Relaxed structures: YScCu2Ga2

In YScCu2Ga2, every Cu atom was replaced by Zn, Pd or Au. Each began in the structure of YScCu2Ga2, and the atoms and the lattice relaxed within its symmetry.

YScCu2Ga2 (P-3m1), relaxed in r2SCAN+SOC:
{"group": "P-3m1", "cell": {"a": 4.258, "c": 6.789}, "sites": [["Cu", "2d", "1/3", "2/3", 0.2943], ["Ga", "2d", "1/3", "2/3", 0.7149], ["Sc", "1b", 0, 0, 0.5], ["Y", "1a", 0, 0, 0]]}

YScZn2Ga2 (P-3m1), unstable to distortion according to a learned potential, relaxed in PBEsol:
{"group": "P-3m1", "cell": {"a": 4.282, "c": 6.862}, "sites": [["Ga", "2d", "1/3", "2/3", 0.7306], ["Sc", "1b", 0, 0, 0.5], ["Y", "1a", 0, 0, 0], ["Zn", "2d", "1/3", "2/3", 0.2821]]}

YScZn2Ga2 (P-3m1), unstable to distortion according to a learned potential, relaxed in r2SCAN+SOC:
{"group": "P-3m1", "cell": {"a": 4.299, "c": 6.998}, "sites": [["Ga", "2d", "1/3", "2/3", 0.7306], ["Sc", "1b", 0, 0, 0.5], ["Y", "1a", 0, 0, 0], ["Zn", "2d", "1/3", "2/3", 0.2834]]}

YScPd2Ga2 (P-3m1), relaxed in r2SCAN:
{"group": "P-3m1", "cell": {"a": 4.413, "c": 6.627}, "sites": [["Ga", "2d", "1/3", "2/3", 0.7178], ["Pd", "2d", "1/3", "2/3", 0.2836], ["Sc", "1b", 0, 0, 0.5], ["Y", "1a", 0, 0, 0]]}

YScPd2Ga2 (P-3m1), relaxed in r2SCAN+SOC:
{"group": "P-3m1", "cell": {"a": 4.413, "c": 6.622}, "sites": [["Ga", "2d", "1/3", "2/3", 0.7179], ["Pd", "2d", "1/3", "2/3", 0.2834], ["Sc", "1b", 0, 0, 0.5], ["Y", "1a", 0, 0, 0]]}

YScAu2Ga2 (P-3m1), held on the lattice of YScCu2Ga2, relaxed in r2SCAN:
{"group": "P-3m1", "cell": {"a": 4.258, "c": 6.79}, "sites": [["Au", "2d", "1/3", "2/3", 0.2755], ["Ga", "2d", "1/3", "2/3", 0.7162], ["Sc", "1b", 0, 0, 0.5], ["Y", "1a", 0, 0, 0]]}

YScAu2Ga2 (P-3m1), held on the lattice of YScCu2Ga2, relaxed in PBEsol:
{"group": "P-3m1", "cell": {"a": 4.235, "c": 6.697}, "sites": [["Au", "2d", "1/3", "2/3", 0.2746], ["Ga", "2d", "1/3", "2/3", 0.7187], ["Sc", "1b", 0, 0, 0.5], ["Y", "1a", 0, 0, 0]]}

YScAu2Ga2 (P-3m1), held on the lattice of YScCu2Ga2, relaxed in r2SCAN+SOC:
{"group": "P-3m1", "cell": {"a": 4.258, "c": 6.789}, "sites": [["Au", "2d", "1/3", "2/3", 0.2755], ["Ga", "2d", "1/3", "2/3", 0.7161], ["Sc", "1b", 0, 0, 0.5], ["Y", "1a", 0, 0, 0]]}
